Crystal record: YCu4Al (F-43m)

This crystal was modelled from ScCu4Al (F-43m) by replacing Sc by Y.

How was it computed?
Structure relaxed by r2SCAN in our DFT code. Relaxed separately: PBEsol (our DFT code), the machine-learned potential PET-MAD-S 1.6 and LDA (VASP).

Computing times, on virtual CPUs of a shared Intel Xeon server
Method | k-points | One run
r2SCAN (our DFT code) | 9×9×9 | 61 s on 1 CPU
PBEsol (our DFT code) | 9×9×9 | 51 s on 1 CPU
LDA (VASP) | 9×9×9 | not given
MS2 (GPAW) | 9×9×9 | not given
MS-B86bl (VASP) | 9×9×9 | not given
HSE06 (our DFT code) | 7×7×7 | 86 s on 4 CPUs
PET-MAD-S 1.6 | n/a | under 1 s on 1 CPU
One run is the wall time to compute the 6-atom cell from scratch, at fixed geometry with those k-points, plus any analysis of its bands, orbitals and charges, which differs between methods.

The density of states is a broadened average over interpolated bands, and can be 20% or more from the value at the Fermi level itself.

Where are the atoms?
The crystal is cubic, F-43m (No. 216), with a = 7.063 Å. Its sites are Al 4c (1/4, 1/4, 1/4); Y 4a (0, 0, 0); Cu 16e (0.124, 0.124, 0.624).

What is known of its stability?
At 0 K, r2SCAN finds no imaginary vibration in a supercell of 162 atoms.

What does the calculation predict?
Formation energy (eV/atom): r2SCAN gives −0.295, PBEsol gives −0.292, PET-MAD-S 1.6 gives −0.292, LDA gives −0.299
Volume per atom (Å³): r2SCAN gives 14.68, PBEsol gives 14.42, PET-MAD-S 1.6 gives 14.66, LDA gives 13.99
Bulk modulus (GPa): PBEsol gives 124, PET-MAD-S 1.6 gives 103
Density of states at E_F (states/eV per atom): r2SCAN gives 0.11, PBEsol gives 0.14, LDA gives 0.15
Shear modulus (GPa): PBEsol gives 52, PET-MAD-S 1.6 gives 45
Debye temperature from elasticity (K): PBEsol gives 369, PET-MAD-S 1.6 gives 344
Highest phonon at Γ (cm⁻¹): PBEsol gives 301, PET-MAD-S 1.6 gives 290

It has no band gap in r2SCAN, and the states at the Fermi level are mainly Al p and Y d.